Relaxed structures: ScZnSn

In ScZnSn, a fraction x of the Zn atoms was replaced by Cd. Every composition used one cell of 12 atoms with 4 of these sites, and the atoms and the lattice relaxed.

ScZnSn (Cmcm), relaxed in PBEsol (our DFT code):
{"group": "Cmcm", "cell": {"a": 4.549, "b": 7.875, "c": 6.456}, "sites": [["Sc", "4a", 0, 0, 0], ["Sn", "4c", 0, 0.3333, 0.75], ["Zn", "4c", 0, 0.3333, 0.25]]}

ScZnSn (Cmcm), relaxed in optPBE-vdW (VASP):
{"group": "Cmcm", "cell": {"a": 4.653, "b": 8.068, "c": 6.523}, "sites": [["Sc", "4a", 0, 0, 0], ["Sn", "4c", 0, 0.3333, 0.75], ["Zn", "4c", 0, 0.3334, 0.25]]}

ScZnSn (Cmcm), relaxed in r2SCAN (our DFT code):
{"group": "Cmcm", "cell": {"a": 4.566, "b": 7.898, "c": 6.591}, "sites": [["Sc", "4a", 0, 0, 0], ["Sn", "4c", 0, 0.3333, 0.75], ["Zn", "4c", 0, 0.3332, 0.25]]}

ScZnSn (Cmcm), relaxed in HSE06 (our DFT code):
{"group": "Cmcm", "cell": {"a": 4.603, "b": 7.972, "c": 6.534}, "sites": [["Sc", "4a", 0, 0, 0], ["Sn", "4c", 0, 0.3333, 0.75], ["Zn", "4c", 0, 0.3334, 0.25]]}

ScZnSn (Cmcm), relaxed in HSEsol (our DFT code):
{"group": "Cmcm", "cell": {"a": 4.545, "b": 7.869, "c": 6.483}, "sites": [["Sc", "4a", 0, 0, 0], ["Sn", "4c", 0, 0.3333, 0.75], ["Zn", "4c", 0, 0.3333, 0.25]]}

Sc4Zn3CdSn4 (Imm2), relaxed in HSEsol (our DFT code):
{"group": "Imm2", "cell": {"a": 4.599, "b": 12.945, "c": 8.039}, "sites": [["Cd", "2b", 0, 0.5, 0.3357], ["Sc", "4d", 0, 0.1271, 0.0093], ["Sc", "4d", 0, 0.3731, 0.9929], ["Sn", "2a", 0, 0, 0.6544], ["Sn", "2b", 0, 0.5, 0.6753], ["Sn", "4d", 0, 0.2511, 0.3338], ["Zn", "2a", 0, 0, 0.3298], ["Zn", "4d", 0, 0.2451, 0.6664]]}

Sc2ZnCdSn2 (Amm2), relaxed in PBEsol (our DFT code):
{"group": "Amm2", "cell": {"a": 6.437, "b": 4.693, "c": 8.165}, "sites": [["Cd", "2a", 0, 0, 0.3336], ["Sc", "4c", 0.2569, 0, 0.0002], ["Sn", "2a", 0, 0, 0.6664], ["Sn", "2b", 0.5, 0, 0.3332], ["Zn", "2b", 0.5, 0, 0.6663]]}

Sc2ZnCdSn2 (Amm2), relaxed in optPBE-vdW (VASP):
{"group": "Amm2", "cell": {"a": 6.514, "b": 4.792, "c": 8.381}, "sites": [["Cd", "2a", 0, 0, 0.3338], ["Sc", "4c", 0.2571, 0, 0.0004], ["Sn", "2a", 0, 0, 0.666], ["Sn", "2b", 0.5, 0, 0.3334], ["Zn", "2b", 0.5, 0, 0.6659]]}

Sc2ZnCdSn2 (Amm2), relaxed in r2SCAN (our DFT code):
{"group": "Amm2", "cell": {"a": 6.548, "b": 4.721, "c": 8.214}, "sites": [["Cd", "2a", 0, 0, 0.3336], ["Sc", "4c", 0.2572, 0, 0.0002], ["Sn", "2a", 0, 0, 0.6664], ["Sn", "2b", 0.5, 0, 0.3332], ["Zn", "2b", 0.5, 0, 0.6664]]}

Sc2ZnCdSn2 (Amm2), relaxed in HSE06 (our DFT code):
{"group": "Amm2", "cell": {"a": 6.518, "b": 4.739, "c": 8.271}, "sites": [["Cd", "2a", 0, 0, 0.3336], ["Sc", "4c", 0.257, 0, 0.0003], ["Sn", "2a", 0, 0, 0.6662], ["Sn", "2b", 0.5, 0, 0.3333], ["Zn", "2b", 0.5, 0, 0.6663]]}

Sc2ZnCdSn2 (Amm2), relaxed in HSEsol (our DFT code):
{"group": "Amm2", "cell": {"a": 6.463, "b": 4.685, "c": 8.151}, "sites": [["Cd", "2a", 0, 0, 0.3335], ["Sc", "4c", 0.2569, 0, 0.0002], ["Sn", "2a", 0, 0, 0.6664], ["Sn", "2b", 0.5, 0, 0.3332], ["Zn", "2b", 0.5, 0, 0.6665]]}

Sc4ZnCd3Sn4 (Imm2), relaxed in r2SCAN (our DFT code) (doubtful: it relaxed to a cell whose proportions differ from the given one's by over 8%):
{"group": "Imm2", "cell": {"a": 4.518, "b": 13.2, "c": 8.91}, "sites": [["Cd", "2a", 0, 0, 0.6616], ["Cd", "4d", 0, 0.2751, 0.3354], ["Sc", "4d", 0, 0.1236, 0.0365], ["Sc", "4d", 0, 0.3714, 0.9618], ["Sn", "2a", 0, 0, 0.3305], ["Sn", "2b", 0, 0.5, 0.3646], ["Sn", "4d", 0, 0.24, 0.6536], ["Zn", "2b", 0, 0.5, 0.6688]]}

Sc4ZnCd3Sn4 (Imm2), relaxed in HSEsol (our DFT code) (doubtful: it relaxed to a cell whose proportions differ from the given one's by over 8%):
{"group": "Imm2", "cell": {"a": 4.538, "b": 12.941, "c": 8.719}, "sites": [["Cd", "2b", 0, 0.5, 0.3366], ["Cd", "4d", 0, 0.2315, 0.6655], ["Sc", "4d", 0, 0.1265, 0.0293], ["Sc", "4d", 0, 0.3765, 0.9713], ["Sn", "2a", 0, 0, 0.6427], ["Sn", "2b", 0, 0.5, 0.6701], ["Sn", "4d", 0, 0.2567, 0.3431], ["Zn", "2a", 0, 0, 0.3322]]}

ScCdSn (Cmcm), relaxed in PBEsol (our DFT code):
{"group": "Cmcm", "cell": {"a": 4.819, "b": 8.388, "c": 6.447}, "sites": [["Cd", "4c", 0, 0.3334, 0.25], ["Sc", "4a", 0, 0, 0], ["Sn", "4c", 0, 0.3336, 0.75]]}

ScCdSn (Cmcm), relaxed in optPBE-vdW (VASP):
{"group": "Cmcm", "cell": {"a": 4.912, "b": 8.633, "c": 6.521}, "sites": [["Cd", "4c", 0, 0.3337, 0.25], ["Sc", "4a", 0, 0, 0], ["Sn", "4c", 0, 0.3345, 0.75]]}

ScCdSn (Cmcm), relaxed in r2SCAN (our DFT code):
{"group": "Cmcm", "cell": {"a": 4.851, "b": 8.46, "c": 6.549}, "sites": [["Cd", "4c", 0, 0.3334, 0.25], ["Sc", "4a", 0, 0, 0], ["Sn", "4c", 0, 0.3338, 0.75]]}

ScCdSn (Cmcm), relaxed in HSEsol (our DFT code):
{"group": "Cmcm", "cell": {"a": 4.804, "b": 8.374, "c": 6.472}, "sites": [["Cd", "4c", 0, 0.3334, 0.25], ["Sc", "4a", 0, 0, 0], ["Sn", "4c", 0, 0.3338, 0.75]]}
